Crystal record: TiTa2NbN2 (P4mm)

This crystal was modelled from TiTa2MoN2 (P4mm; itself made from TaMoN by substitution) by replacing Mo by Nb.

Structure relaxed by LDA in the program VASP. Relaxed separately: the machine-learned potential PET-OMAD-S.

Computing times, on virtual CPUs of a shared server
Method | k-points | One run
LDA (VASP) | 12×12×5 | 4.2 min on 1 CPU
LAK (VASP) | 12×12×5 | 8.3 min on 2 CPUs
PET-OMAD-S | n/a | under 1 s on 1 CPU
One run is the wall time to compute the 6-atom cell from scratch, at fixed geometry with those k-points, plus any analysis of its bands, orbitals and charges, which differs between methods.

The density of states is a broadened average over interpolated bands, and can be 20% or more from the value at the Fermi level itself.

data_TiTa2NbN2
_symmetry_space_group_name_H-M 'P4mm'
_symmetry_Int_Tables_number 99
_cell_length_a 3.093
_cell_length_b 3.093
_cell_length_c 7.714
_cell_angle_alpha 90
_cell_angle_beta 90
_cell_angle_gamma 90
loop_
_atom_site_label
_atom_site_fract_x
_atom_site_fract_y
_atom_site_fract_z
N1 0 0 0.3718
N2 0.5 0.5 0.6253
Ti1 0 0 0.0987
Nb1 0.5 0.5 0.9072
Ta1 0 0 0.6554
Ta2 0.5 0.5 0.3417

Property | LDA | PET-OMAD-S
Formation energy (eV/atom) | −1.029 | −0.924
Volume per atom (Å³) | 12.30 | 12.69
Bulk modulus (GPa) | n/a | 224
Density of states at E_F (states/eV per atom) | 0.67 | n/a

It has no band gap in LDA, and the states at the Fermi level are mainly Ta d, Ti d and Nb d.

At 0 K, PET-OMAD-S finds no imaginary vibration in a supercell of 24 atoms.